ZrCoAl5 (P4/mmm)

ZrCoAl5 was derived from ScCoAl5 (P4/mmm) by replacing Sc by Zr.

Our DFT code relaxed the cell in r2SCAN, with our DFT code's soft PAW datasets, plane waves to 500 eV, Gaussian smearing of 0.1 eV. A copy was also relaxed with PBEsol (our DFT code).

Computing times, on virtual CPUs of a shared Intel Xeon server
Method | k-points | One run
r2SCAN (our DFT code) | 10×10×6 | 54 s on 1 CPU
PBEsol (our DFT code) | 10×10×6 | 48 s on 1 CPU
r2SCAN+rVV10 (VASP) | 10×10×6 | not given
r2SCAN-L (VASP) | 10×10×6 | not given
HSE06 (our DFT code) | 8×8×5 | 60 s on 4 CPUs
HSE12s+SOC (our DFT code) | 8×8×5 | 4.7 min on 12 CPUs
PBEsol+DMFT (w2dynamics) | 10×10×6 | not given
One run is the wall time to compute the 7-atom cell from scratch, at fixed geometry with those k-points, plus any analysis of its bands, orbitals and charges, which differs between methods. DMFT's k-points and times are for primitive cells, which can have fewer atoms, and one run covers its bands and all the iterations of its loop.

The properties listed below are for a state with no moment on Co. The resistivity is only the part that phonons cause in a perfect, ordered crystal, by the Boltzmann equation with harmonic phonons and no thermal expansion. In tests, half of 74 compounds measured 1.1 to 2 times r2SCAN's value, or 1.2 to 2.1 times PBEsol's, in part from their defects. A quarter measured more, carbides often several times as much, and a few about a third less than was computed. The mean over directions is the inverse of the mean conductivity, and is near a polycrystal's value.

Formation energy (eV/atom): r2SCAN gives −0.506, PBEsol gives −0.507
Volume per atom (Å³): r2SCAN gives 15.94, PBEsol gives 15.81
Resistivity from phonons at 300 K (mean over directions), in μΩ cm: r2SCAN gives 9.47, PBEsol gives 9.65
Bulk modulus (GPa): PBEsol gives 119

It has no band gap in r2SCAN, and the states at the Fermi level are mainly Al p, Zr d and Co d. It has none in HSE06 or HSE12s+SOC either. Dynamical mean-field theory (PBEsol+DMFT in w2dynamics; U = 7.3 eV and J = 0.88 eV on Co d) describes the paramagnet at 600 K. Such results depend on U and J. The paramagnet is a Fermi liquid. It has a mass enhancement of 1.1 and no large unscreened d moment.

At 0 K, r2SCAN finds no imaginary vibration in a supercell of 126 atoms.

The crystal is tetragonal (P4/mmm). Its primitive cell in JSON:
{"lattice_angstrom": [[4.0891, 0.0, 0.0], [0.0, 4.0891, 0.0], [0.0, 0.0, 6.6746]], "species": ["Al", "Al", "Al", "Al", "Al", "Zr", "Co"], "fractional": [[0.5, 0.5, 0.0], [0.0, 0.5, 0.307], [0.0, 0.5, 0.693], [0.5, 0.0, 0.307], [0.5, 0.0, 0.693], [0.0, 0.0, 0.0], [0.0, 0.0, 0.5]]}